Relaxed structures: Cd2Sn3O8

In Cd2Sn3O8, every Sn atom was replaced by V, Hf or Pb. Each began in the structure of Cd2Sn3O8, and the atoms and the lattice relaxed within its symmetry.

Cd2V3O8 (C2/m), spin-polarized, relaxed in PBEsol (VASP):
{"group": "C2/m", "cell": {"a": 11.133, "b": 5.859, "c": 4.91, "beta": 110.95}, "sites": [["Cd", "4i", 0.2274, 0.5, 0.1686], ["O", "4i", 0.0962, 0, 0.4058], ["O", "4i", 0.1063, 0.5, 0.4472], ["O", "8j", 0.1042, 0.2239, 0.8952], ["V", "2a", 0, 0, 0], ["V", "4h", 0, 0.2748, 0.5]]}

Cd2Hf3O8 (C2/m), relaxed in PBEsol (VASP):
{"group": "C2/m", "cell": {"a": 10.628, "b": 6.361, "c": 5.456, "beta": 103.95}, "sites": [["Cd", "4i", 0.2078, 0.5, 0.1052], ["Hf", "2a", 0, 0, 0], ["Hf", "4h", 0, 0.2577, 0.5], ["O", "4i", 0.0964, 0, 0.3757], ["O", "4i", 0.1026, 0.5, 0.4034], ["O", "8j", 0.112, 0.2236, 0.8701]]}

Cd2Pb3O8 (C2/m), relaxed in PBEsol (VASP):
{"group": "C2/m", "cell": {"a": 10.798, "b": 6.554, "c": 5.706, "beta": 103.39}, "sites": [["Cd", "4i", 0.2046, 0.5, 0.0947], ["O", "4i", 0.1049, 0, 0.3766], ["O", "4i", 0.107, 0.5, 0.3911], ["O", "8j", 0.1212, 0.2237, 0.8711], ["Pb", "2a", 0, 0, 0], ["Pb", "4h", 0, 0.2562, 0.5]]}

Cd2Pb3O8 (C2/m), held on the lattice of Cd2Sn3O8, relaxed in r2SCAN (VASP):
{"group": "C2/m", "cell": {"a": 10.943, "b": 6.328, "c": 5.387, "beta": 107.57}, "sites": [["Cd", "4i", 0.2206, 0.5, 0.1412], ["O", "4i", 0.1124, 0, 0.4105], ["O", "4i", 0.1177, 0.5, 0.4257], ["O", "8j", 0.1192, 0.2288, 0.8967], ["Pb", "2a", 0, 0, 0], ["Pb", "4h", 0, 0.2614, 0.5]]}

Cd2Pb3O8 (C2/m), held on the lattice of Cd2Sn3O8, relaxed in PBEsol (VASP):
{"group": "C2/m", "cell": {"a": 10.838, "b": 6.32, "c": 5.414, "beta": 106.17}, "sites": [["Cd", "4i", 0.2182, 0.5, 0.1327], ["O", "4i", 0.1129, 0, 0.402], ["O", "4i", 0.1185, 0.5, 0.4224], ["O", "8j", 0.1203, 0.2295, 0.8905], ["Pb", "2a", 0, 0, 0], ["Pb", "4h", 0, 0.2598, 0.5]]}
